Pb2MgSi2O7 (P-421m)

Pb2MgSi2O7 was built from Ca2MgSi2O7 (P-421m) by replacing Ca by Pb.

How was it computed?
We optimised the atoms and lattice with plane-wave PBEsol in VASP, keeping the symmetry. We then ran the hybrid HSE06 (VASP) on the result. For comparison we relaxed it with the machine-learned potential SevenNet-0.

Computing times, on virtual CPUs of a shared Intel Xeon server
Method | k-points | One run
PBEsol (VASP) | 3×3×4 | 5.2 min on 1 CPU
r2SCAN (VASP) | 3×3×4 | 4 min on 2 CPUs
TM (VASP) | 3×3×4 | 3.5 min on 6 CPUs
DD-r2SCANH (VASP) | 2×2×2 | 4.2 min on 16 CPUs
HSE06 (VASP) | 2×2×3 | 11 min on 16 CPUs
SevenNet-0 | n/a | under 1 s on 1 CPU
One run is the wall time to compute the 24-atom cell from scratch, at fixed geometry with those k-points, plus any analysis of its bands, orbitals and charges, which differs between methods. One run of DD-r2SCANH (VASP) leaves out the run for its permittivity. Semilocal runs correct the energies, forces and stresses of HSE06 (VASP) for a coarse k-mesh, and a single run's time leaves them out.

Spin-orbit coupling is left out of the properties listed below, though the crystal holds Pb. The HSE06 k-mesh is coarse, which can put its gap about 0.05 eV off.

What does the calculation predict?
Property | PBEsol | HSE06 | SevenNet-0
Band gap (eV) | 2.79 | 4.08 | n/a
Formation energy (eV/atom) | −2.358 | n/a | −2.319
Volume per atom (Å³) | 14.20 | n/a | 14.80
Mean static permittivity | 17.4 | n/a | n/a
Bulk modulus (GPa) | 78 | n/a | 65
Harmonic-mean electron mass (m_e) | 0.379 | 0.387 | n/a

In PBEsol the gap is direct; the valence edge is mainly O p and Pb s; the conduction edge is mainly Pb p and O s.

What is known of its stability?
At 0 K, PBEsol finds no imaginary vibration at the zone centre.

Where are the atoms?
data_Pb2MgSi2O7
_symmetry_space_group_name_H-M 'P-421m'
_symmetry_Int_Tables_number 113
_cell_length_a 8.053
_cell_length_b 8.053
_cell_length_c 5.254
_cell_angle_alpha 90
_cell_angle_beta 90
_cell_angle_gamma 90
loop_
_atom_site_label
_atom_site_fract_x
_atom_site_fract_y
_atom_site_fract_z
O1 0 0.5 0.1179
O2 0.6594 0.1594 0.2536
O3 0.0813 0.1883 0.2
Mg1 0 0 0
Si1 0.1423 0.3577 0.0522
Pb1 0.327 0.173 0.4944

Mg has 4 O at 1.96 Å; Si has 4 O at 1.62 to 1.66 Å; Pb has 3 O at 2.32 to 2.51 Å.